Relaxed structures: Hf3ZrO8

One point defect at a time was put into Hf3ZrO8: O vacancy (site 2 of 6); O vacancy (site 4 of 6); Hf interstitial. The perfect cell has 24 atoms. Its lattice was held, and the atoms relaxed.

A neutral O vacancy (site 2 of 6) in Hf3ZrO8 (Amm2), 24-atom cell, relaxed in PBE (Quantum ESPRESSO):
23
Lattice="7.1993 0 0 0 7.202 0 3.5996 -3.601 5.2589" pbc="T T T"
Hf 7.199 3.619 0.021
Hf 7.199 7.184 0.021
O 1.781 -0.013 1.017
O 5.418 -0.013 1.017
O 1.781 3.614 1.017
O 5.418 3.614 1.017
O 3.6 1.801 1.624
O 3.6 5.402 1.613
O 7.199 5.402 1.598
O 7.199 1.801 1.687
Hf 5.426 -1.8 2.64
Hf 8.973 -1.8 2.64
Hf 1.823 1.801 2.614
Hf 5.377 1.801 2.614
O 5.472 0.025 3.644
O 8.926 0.025 3.644
O 5.472 3.576 3.644
O 8.926 3.576 3.644
O 7.199 -1.801 4.217
O 3.6 1.801 4.237
O 3.6 -1.801 4.259
Zr 7.199 0.053 5.229
Zr 7.199 3.548 5.229

A neutral O vacancy (site 4 of 6) in Hf3ZrO8 (Amm2), 24-atom cell, relaxed in PBE (Quantum ESPRESSO):
23
Lattice="7.1993 0 0 0 7.202 0 3.5996 -3.601 5.2589" pbc="T T T"
Hf 0.031 3.601 0.023
Zr 3.743 3.601 0.053
O 1.807 0 1.016
O 5.453 0 1.03
O 1.842 3.601 1.02
O 3.656 1.865 1.615
O 7.209 1.908 1.616
O 3.656 5.337 1.615
O 7.209 5.295 1.616
Hf 5.442 -1.782 2.642
Hf 1.842 1.822 2.616
Hf 5.442 1.782 2.642
Hf 1.842 5.38 2.616
O 5.225 0 3.615
O 8.951 0 3.644
O 5.334 3.601 3.581
O 8.938 3.601 3.646
O 7.138 -1.793 4.243
O 7.138 1.793 4.243
O 3.509 -1.819 4.258
O 3.509 1.819 4.258
Hf 3.618 3.601 5.228
Zr 7.248 3.601 5.241

A neutral Hf interstitial in Hf3ZrO8 (Amm2), 24-atom cell, relaxed in PBE (Quantum ESPRESSO):
25
Lattice="7.1993 0 0 0 7.202 0 3.5996 -3.601 5.2589" pbc="T T T"
Hf 7.199 0 0.008
Zr 3.6 0 0.106
O 1.824 0 1.185
O 5.375 0 1.185
O 1.704 3.601 1.151
O 5.495 3.601 1.151
O 3.6 1.899 1.45
O 3.6 5.303 1.45
O 7.199 1.691 1.492
O 7.199 5.511 1.492
Hf 1.904 -1.693 2.629
Hf 5.296 -1.693 2.629
Hf 1.904 1.693 2.629
Hf 5.296 1.693 2.629
Hf 7.199 3.601 2.643
O 5.464 0 3.822
O 8.934 0 3.822
O 5.284 3.601 3.761
O 9.115 3.601 3.761
O 7.199 -1.869 4.083
O 3.6 -1.756 4.094
O 3.6 1.756 4.094
O 7.199 1.869 4.083
Hf 3.6 0 5.143
Zr 7.199 0 5.257
